Relaxed structures: MgHgZnTe3

Films of MgHgZnTe3 with (100) faces were cut to different thicknesses. Each has the bulk's composition, and bare surfaces. Indices refer to the conventional cell of the ordered crystal (Imm2). On the tetragonal axes of the simpler crystal in which Mg and Zn aren't told apart, (100) is of the type {100}. The in-plane lattice was held at the bulk's, and all atoms relaxed.

The (100) surface of MgHgZnTe3 (Imm2), 4.5 Å film, relaxed in PBEsol (VASP):
12
Lattice="4.4884 0 0 0 19.0741 0 0 0 15.2313" pbc="T T F"
Te 0 11.39 5.958
Te 0 5.046 6.414
Te 0 17.666 6.379
Mg 2.244 12.478 7.084
Zn 2.244 6.088 7.297
Hg 2.244 18.86 7.485
Hg 0 9.323 7.746
Zn 0 15.625 7.935
Mg 0 2.941 8.147
Te 2.244 14.583 8.817
Te 2.244 8.129 8.853
Te 2.244 1.853 9.273
